Relaxed structures: ZrCd3

One point defect at a time was put into ZrCd3: Cd-on-Zr antisite; Cd vacancy; C interstitial. The perfect cell has 32 atoms. Its lattice was held, and the atoms relaxed.

ZrCd3 (Pm-3m), relaxed in r2SCAN+D3(BJ)-ATM:
{"group": "Pm-3m", "cell": {"a": 4.367}, "sites": [["Cd", "3c", 0, 0.5, 0.5], ["Zr", "1a", 0, 0, 0]]}

A neutral Cd-on-Zr antisite in ZrCd3 (Pm-3m), 32-atom cell, relaxed in r2SCAN:
{"group": "Pm-3m", "cell": {"a": 8.773}, "sites": [["Cd", "1a", 0, 0, 0], ["Cd", "12i", 0, 0.2517, 0.2517], ["Cd", "12j", 0.2499, 0.2499, 0.5], ["Zr", "1b", 0.5, 0.5, 0.5], ["Zr", "3c", 0, 0.5, 0.5], ["Zr", "3d", 0, 0, 0.5]]}

A neutral Cd-on-Zr antisite in ZrCd3 (Pm-3m), 32-atom cell, relaxed in PBEsol:
{"group": "Pm-3m", "cell": {"a": 8.681}, "sites": [["Cd", "1a", 0, 0, 0], ["Cd", "12i", 0, 0.2516, 0.2516], ["Cd", "12j", 0.25, 0.25, 0.5], ["Zr", "1b", 0.5, 0.5, 0.5], ["Zr", "3c", 0, 0.5, 0.5], ["Zr", "3d", 0, 0, 0.5]]}

A neutral Cd-on-Zr antisite in ZrCd3 (Pm-3m), 32-atom cell, relaxed in r2SCAN+D3(BJ)-ATM:
{"group": "Pm-3m", "cell": {"a": 8.735}, "sites": [["Cd", "1a", 0, 0, 0], ["Cd", "12i", 0, 0.2515, 0.2515], ["Cd", "12j", 0.2499, 0.2499, 0.5], ["Zr", "1b", 0.5, 0.5, 0.5], ["Zr", "3c", 0, 0.5, 0.5], ["Zr", "3d", 0, 0, 0.5]]}

A neutral Cd vacancy in ZrCd3 (Pm-3m), 32-atom cell, relaxed in r2SCAN:
{"group": "P4/mmm", "cell": {"a": 8.773, "c": 8.773}, "sites": [["Cd", "1b", 0, 0, 0.5], ["Cd", "1c", 0.5, 0.5, 0], ["Cd", "1d", 0.5, 0.5, 0.5], ["Cd", "2e", 0, 0.5, 0.5], ["Cd", "2f", 0, 0.5, 0], ["Cd", "8s", 0, 0.248, 0.2478], ["Cd", "8t", 0.252, 0.5, 0.2497], ["Zr", "4j", 0.2476, 0.2476, 0], ["Zr", "4k", 0.2502, 0.2502, 0.5]]}

A neutral Cd vacancy in ZrCd3 (Pm-3m), 32-atom cell, relaxed in PBEsol:
{"group": "P4/mmm", "cell": {"a": 8.681, "c": 8.681}, "sites": [["Cd", "1b", 0, 0, 0.5], ["Cd", "1c", 0.5, 0.5, 0], ["Cd", "1d", 0.5, 0.5, 0.5], ["Cd", "2e", 0, 0.5, 0.5], ["Cd", "2f", 0, 0.5, 0], ["Cd", "8s", 0, 0.2483, 0.2485], ["Cd", "8t", 0.252, 0.5, 0.2493], ["Zr", "4j", 0.2466, 0.2466, 0], ["Zr", "4k", 0.2502, 0.2502, 0.5]]}

A neutral Cd vacancy in ZrCd3 (Pm-3m), 32-atom cell, relaxed in r2SCAN+D3(BJ)-ATM:
{"group": "P4/mmm", "cell": {"a": 8.735, "c": 8.735}, "sites": [["Cd", "1b", 0, 0, 0.5], ["Cd", "1c", 0.5, 0.5, 0], ["Cd", "1d", 0.5, 0.5, 0.5], ["Cd", "2e", 0, 0.5, 0.5], ["Cd", "2f", 0, 0.5, 0], ["Cd", "8s", 0, 0.248, 0.248], ["Cd", "8t", 0.2521, 0.5, 0.2495], ["Zr", "4j", 0.247, 0.247, 0], ["Zr", "4k", 0.2503, 0.2503, 0.5]]}

A neutral C interstitial in ZrCd3 (Pm-3m), 32-atom cell, relaxed in r2SCAN:
{"group": "P4/mmm", "cell": {"a": 8.773, "c": 8.773}, "sites": [["C", "1a", 0, 0, 0], ["Cd", "4l", 0, 0.2681, 0], ["Cd", "4m", 0, 0.252, 0.5], ["Cd", "4n", 0.2529, 0.5, 0], ["Cd", "4o", 0.2517, 0.5, 0.5], ["Cd", "8r", 0.2509, 0.2509, 0.2539], ["Zr", "2g", 0, 0, 0.2438], ["Zr", "2h", 0.5, 0.5, 0.2514], ["Zr", "4i", 0, 0.5, 0.2532]]}

A neutral C interstitial in ZrCd3 (Pm-3m), 32-atom cell, relaxed in PBEsol:
{"group": "P4/mmm", "cell": {"a": 8.681, "c": 8.681}, "sites": [["C", "1a", 0, 0, 0], ["Cd", "4l", 0, 0.2666, 0], ["Cd", "4m", 0, 0.2525, 0.5], ["Cd", "4n", 0.2529, 0.5, 0], ["Cd", "4o", 0.2514, 0.5, 0.5], ["Cd", "8r", 0.2509, 0.2509, 0.2534], ["Zr", "2g", 0, 0, 0.2459], ["Zr", "2h", 0.5, 0.5, 0.2519], ["Zr", "4i", 0, 0.5, 0.252]]}

A neutral C interstitial in ZrCd3 (Pm-3m), 32-atom cell, relaxed in r2SCAN+D3(BJ)-ATM:
{"group": "P4/mmm", "cell": {"a": 8.735, "c": 8.735}, "sites": [["C", "1a", 0, 0, 0], ["Cd", "4l", 0, 0.2679, 0], ["Cd", "4m", 0, 0.252, 0.5], ["Cd", "4n", 0.2527, 0.5, 0], ["Cd", "4o", 0.2518, 0.5, 0.5], ["Cd", "8r", 0.2509, 0.2509, 0.2539], ["Zr", "2g", 0, 0, 0.2446], ["Zr", "2h", 0.5, 0.5, 0.2513], ["Zr", "4i", 0, 0.5, 0.2533]]}
